Crystal record: Sc2GeSiO7 (C2/m)

This crystal was modelled from In2GeSiO7 (Cm; itself made from In2Ge2O7 by substitution) by replacing In by Sc, then rearranging the Si and Ge atoms into a pattern of space group C2/m.

The geometry is from PBEsol (VASP, 520 eV cutoff) under symmetry constraints. Single-point runs followed with the hybrid PBE0 (VASP). Values from the machine-learned potential SevenNet-0+D3(BJ) follow a separate relaxation.

Computing times, on virtual CPUs of a shared server
Method | k-points | One run
PBEsol (VASP) | 4×3×3 | 3.7 min on 2 CPUs
r2SCAN (VASP) | 4×3×3 | 4 min on 6 CPUs
PBE0 (VASP) | 2×2×2 | 6 min on 8 CPUs
SevenNet-0+D3(BJ) | n/a | 1 s on 1 CPU
One run is the wall time to compute the 22-atom cell from scratch, at fixed geometry with those k-points, plus any analysis of its bands, orbitals and charges, which differs between methods.

{"space_group": "C2/m (No. 12)", "abc_angstrom": [10.393, 8.622, 6.486], "angles": [90, 115.14, 90], "sites": [["O", "8j", 0.4003, 0.3293, 0.1405], ["O", "8j", 0.1092, 0.3438, 0.3754], ["O", "4i", 0.2305, 0, 0.248], ["O", "4i", 0.6302, 0, 0.0255], ["O", "4i", 0.1439, 0, 0.5603], ["Si", "4i", 0.2925, 0, 0.5221], ["Ge", "4i", 0.8016, 0, 0.0387], ["Sc", "4g", 0, 0.3132, 0], ["Sc", "4h", 0, 0.1961, 0.5]]}

Property | Method and value
Band gap (eV) | PBEsol gives 4.45, PBE0 gives 7.27
Formation energy (eV/atom) | PBEsol gives −2.952, SevenNet-0+D3(BJ) gives −2.953
Volume per atom (Å³) | PBEsol gives 11.96, SevenNet-0+D3(BJ) gives 12.12
Bulk modulus (GPa) | SevenNet-0+D3(BJ) gives 143
Harmonic-mean electron mass (m_e) | PBEsol gives 2.012

In PBEsol the gap is direct in this ordered cell; the valence edge is mainly O p; the conduction edge is mainly Sc d.

At 0 K, SevenNet-0+D3(BJ) finds no imaginary vibration at the zone centre.